Relaxed structures from a DFT study of InP (F-43m) with C on 6.25% of the P sites (1.2×10²¹ cm⁻³); periodic array of neutral dopants, at the undoped r2SCAN+rVV10 lattice

They can include metastable forms, forms that only their symmetry keeps from distorting, and reference structures, such as a clean host or a free molecule. Many lattices were held, and may come from another functional.

A doped cell (In16CP15), relaxed in r2SCAN on the undoped crystal's lattice:
{"group": "I-43m", "cell": {"a": 11.771}, "sites": [["C", "2a", 0, 0, 0], ["In", "8c", 0.1093, 0.1093, 0.8907], ["In", "24g", 0.1257, 0.3732, 0.6268], ["P", "6b", 0, 0, 0.5], ["P", "24g", 0.0016, 0.2463, 0.7537]]}
